Relaxed structures: HfTi3O8

In HfTi3O8, every Ti atom was replaced by Zr, Nb or Ta. Each began in the structure of HfTi3O8, and the atoms and the lattice relaxed within its symmetry.

HfZr3O8 (C2/m), relaxed in PBEsol (CP2K):
{"group": "C2/m", "cell": {"a": 9.683, "b": 6.492, "c": 4.85, "beta": 90.05}, "sites": [["Hf", "2d", 0, 0.5, 0.5], ["O", "4i", 0.1511, 0, 0.81], ["O", "4i", 0.152, 0.5, 0.8027], ["O", "8j", 0.0972, 0.2538, 0.3091], ["Zr", "2c", 0, 0, 0.5], ["Zr", "4e", 0.25, 0.25, 0]]}

HfNb3O8 (C2/m), unstable to distortion according to a learned potential, relaxed in r2SCAN (VASP):
{"group": "C2/m", "cell": {"a": 9.744, "b": 6.095, "c": 4.846, "beta": 90.78}, "sites": [["Hf", "2d", 0, 0.5, 0.5], ["Nb", "2c", 0, 0, 0.5], ["Nb", "4e", 0.25, 0.25, 0], ["O", "4i", 0.1488, 0, 0.2088], ["O", "4i", 0.1493, 0.5, 0.2024], ["O", "8j", 0.0999, 0.2439, 0.7048]]}

HfNb3O8 (C2/m), unstable to distortion according to a learned potential, relaxed in PBEsol (CP2K):
{"group": "C2/m", "cell": {"a": 9.729, "b": 6.091, "c": 4.846, "beta": 90.75}, "sites": [["Hf", "2d", 0, 0.5, 0.5], ["Nb", "2c", 0, 0, 0.5], ["Nb", "4e", 0.25, 0.25, 0], ["O", "4i", 0.1487, 0.5, 0.2013], ["O", "4i", 0.149, 0, 0.2076], ["O", "8j", 0.0998, 0.245, 0.7028]]}

HfTa3O8 (C2/m), unstable to distortion according to a learned potential, relaxed in r2SCAN (VASP):
{"group": "C2/m", "cell": {"a": 9.833, "b": 5.972, "c": 4.891, "beta": 90.61}, "sites": [["Hf", "2d", 0, 0.5, 0.5], ["O", "4i", 0.1475, 0, 0.2142], ["O", "4i", 0.1479, 0.5, 0.2043], ["O", "8j", 0.1033, 0.2418, 0.7124], ["Ta", "2c", 0, 0, 0.5], ["Ta", "4e", 0.25, 0.25, 0]]}

HfTa3O8 (C2/m), unstable to distortion according to a learned potential, relaxed in PBE (VASP):
{"group": "C2/m", "cell": {"a": 9.889, "b": 6.024, "c": 4.923, "beta": 90.63}, "sites": [["Hf", "2d", 0, 0.5, 0.5], ["O", "4i", 0.148, 0.5, 0.202], ["O", "4i", 0.1482, 0, 0.2126], ["O", "8j", 0.1029, 0.2412, 0.7104], ["Ta", "2c", 0, 0, 0.5], ["Ta", "4e", 0.25, 0.25, 0]]}

HfTa3O8 (C2/m), unstable to distortion according to a learned potential, relaxed in PBEsol (CP2K):
{"group": "C2/m", "cell": {"a": 9.739, "b": 5.968, "c": 4.846, "beta": 90.63}, "sites": [["Hf", "2d", 0, 0.5, 0.5], ["O", "4i", 0.1482, 0.5, 0.201], ["O", "4i", 0.1488, 0, 0.2124], ["O", "8j", 0.1025, 0.2398, 0.7106], ["Ta", "2c", 0, 0, 0.5], ["Ta", "4e", 0.25, 0.25, 0]]}

HfTa3O8 (C2/m), held on the lattice of HfTi3O8, relaxed in r2SCAN (VASP):
{"group": "C2/m", "cell": {"a": 9.285, "b": 6.059, "c": 4.661, "beta": 90.4}, "sites": [["Hf", "2d", 0, 0.5, 0.5], ["O", "4i", 0.1321, 0.5, 0.165], ["O", "4i", 0.1325, 0, 0.1727], ["O", "8j", 0.1176, 0.2433, 0.6706], ["Ta", "2c", 0, 0, 0.5], ["Ta", "4e", 0.25, 0.25, 0]]}

HfTa3O8 (C2/m), held on the lattice of HfTi3O8, relaxed in PBE (VASP):
{"group": "C2/m", "cell": {"a": 9.376, "b": 6.079, "c": 4.704, "beta": 90.4}, "sites": [["Hf", "2d", 0, 0.5, 0.5], ["O", "4i", 0.1347, 0.5, 0.17], ["O", "4i", 0.1358, 0, 0.1792], ["O", "8j", 0.1149, 0.2427, 0.6767], ["Ta", "2c", 0, 0, 0.5], ["Ta", "4e", 0.25, 0.25, 0]]}

HfTa3O8 (C2/m), held on the lattice of HfTi3O8, relaxed in PBEsol (CP2K):
{"group": "C2/m", "cell": {"a": 9.269, "b": 6.035, "c": 4.654, "beta": 90.39}, "sites": [["Hf", "2d", 0, 0.5, 0.5], ["O", "4i", 0.1347, 0.5, 0.1682], ["O", "4i", 0.1361, 0, 0.1784], ["O", "8j", 0.1149, 0.2416, 0.6763], ["Ta", "2c", 0, 0, 0.5], ["Ta", "4e", 0.25, 0.25, 0]]}
